Relaxed structures: Sc3Ta3Bi2

In Sc3Ta3Bi2 at 2 GPa, every Ta atom was replaced by Nb or W. Each began in the structure of Sc3Ta3Bi2, and the atoms and the lattice relaxed at 2 GPa within its symmetry.

Sc3W3Bi2 (Amm2), at 2 GPa, relaxed in PBE (VASP):
{"group": "Amm2", "cell": {"a": 4.976, "b": 6.63, "c": 10.078}, "sites": [["Bi", "2a", 0, 0, 0.6077], ["Bi", "2b", 0.5, 0, 0.3566], ["Sc", "2a", 0, 0, 0.1367], ["Sc", "4e", 0.5, 0.2356, 0.6212], ["W", "2b", 0.5, 0, 0.9048], ["W", "4d", 0, 0.18, 0.876]]}
